Relaxed structures: NbRu2Al

Films of NbRu2Al with (110) faces were cut to different thicknesses. Each has the bulk's composition, and bare surfaces. The in-plane lattice was held at the bulk's, and all atoms relaxed.

The (110) surface of NbRu2Al (Fm-3m), 4.3 Å film, relaxed in r2SCAN (VASP):
8
Lattice="4.3526 0 0 0 6.1555 0 0 0 15.1656" pbc="T T F"
Al 2.176 3.078 6.461
Nb 2.176 0 6.562
Ru 0 1.603 6.596
Ru 0 4.553 6.596
Ru 2.176 1.475 8.57
Nb 0 3.078 8.604
Ru 2.176 4.68 8.57
Al 0 0 8.705

The (110) surface of NbRu2Al (Fm-3m), 6.5 Å film, relaxed in r2SCAN (VASP):
12
Lattice="4.3526 0 0 0 6.1555 0 0 0 17.3312" pbc="T T F"
Al 2.176 3.078 6.398
Nb 2.176 0 6.518
Ru 0 1.569 6.603
Ru 0 4.586 6.603
Al 0 0 8.666
Ru 2.176 1.51 8.666
Nb 0 3.078 8.666
Ru 2.176 4.646 8.666
Ru 0 1.569 10.728
Ru 0 4.586 10.728
Nb 2.176 0 10.814
Al 2.176 3.078 10.933

The (110) surface of NbRu2Al (Fm-3m), 8.7 Å film, relaxed in r2SCAN (VASP):
16
Lattice="4.3526 0 0 0 6.1555 0 0 0 19.4968" pbc="T T F"
Al 2.176 3.078 6.407
Nb 2.176 0 6.5
Ru 0 1.576 6.604
Ru 0 4.579 6.604
Ru 2.176 1.522 8.643
Nb 0 3.078 8.644
Ru 2.176 4.633 8.643
Al 0 0 8.652
Al 2.176 3.078 10.845
Nb 2.176 0 10.853
Ru 0 1.555 10.853
Ru 0 4.6 10.853
Ru 2.176 1.502 12.893
Ru 2.176 4.654 12.893
Nb 0 3.078 12.997
Al 0 0 13.09
